Relaxed structures: ZrTi4N5

Films of ZrTi4N5 with (001) faces were cut to different thicknesses. Each has the bulk's composition, and bare surfaces. Indices refer to the conventional cell of the ordered crystal (Immm). On the cubic axes of the simpler crystal in which Ti and Zr aren't told apart, (001) is of the type {110}. The in-plane lattice was held at the bulk's, and all atoms relaxed.

ZrTi4N5 (Immm), relaxed in PBE (VASP):
{"group": "Immm", "cell": {"a": 3.058, "b": 4.345, "c": 15.293}, "sites": [["N", "2d", 0, 0.5, 0], ["N", "4j", 0, 0.5, 0.2001], ["N", "4j", 0, 0.5, 0.3936], ["Ti", "4i", 0, 0, 0.2025], ["Ti", "4i", 0, 0, 0.3958], ["Zr", "2a", 0, 0, 0]]}

The (001) surface of ZrTi4N5 (Immm), 7.6 Å film, relaxed in PBE (VASP):
10
Lattice="4.3446 0 0 0 3.058 0 0 0 19.193" pbc="T T F"
N 0 1.529 6.563
Ti 2.172 1.529 6.677
Ti 0 0 7.865
N 2.172 0 7.934
N 0 1.529 9.596
Zr 2.172 1.529 9.596
Ti 0 0 11.328
N 2.172 0 11.259
Ti 2.172 1.529 12.516
N 0 1.529 12.63

The (001) surface of ZrTi4N5 (Immm), 15.3 Å film, relaxed in PBE (VASP):
20
Lattice="4.3446 0 0 0 3.058 0 0 0 26.8397" pbc="T T F"
N 0 1.529 6.553
Ti 2.172 1.529 6.656
Ti 0 0 7.859
N 2.172 0 7.928
N 0 1.529 9.618
Zr 2.172 1.529 9.573
Ti 0 0 11.196
N 2.172 0 11.217
N 0 1.529 12.656
Ti 2.172 1.529 12.708
Ti 0 0 14.131
N 2.172 0 14.184
N 0 1.529 15.623
Ti 2.172 1.529 15.644
N 2.172 0 17.222
Zr 0 0 17.267
N 0 1.529 18.912
Ti 2.172 1.529 18.981
Ti 0 0 20.184
N 2.172 0 20.287

The (001) surface of ZrTi4N5 (Immm), 22.9 Å film, relaxed in PBE (VASP):
30
Lattice="4.3446 0 0 0 3.058 0 0 0 34.4864" pbc="T T F"
N 0 1.529 6.556
Ti 2.172 1.529 6.662
Ti 0 0 7.862
N 2.172 0 7.932
N 0 1.529 9.62
Zr 2.172 1.529 9.581
Ti 0 0 11.208
N 2.172 0 11.222
N 0 1.529 12.655
Ti 2.172 1.529 12.703
Ti 0 0 14.134
N 2.172 0 14.183
N 0 1.529 15.619
Ti 2.172 1.529 15.664
Zr 0 0 17.243
N 2.172 0 17.243
Ti 2.172 1.529 18.823
N 0 1.529 18.868
N 2.172 0 20.304
Ti 0 0 20.353
N 0 1.529 21.831
Ti 2.172 1.529 21.784
Ti 0 0 23.279
N 2.172 0 23.265
N 0 1.529 24.866
Zr 2.172 1.529 24.905
Ti 0 0 26.625
N 2.172 0 26.554
Ti 2.172 1.529 27.824
N 0 1.529 27.93
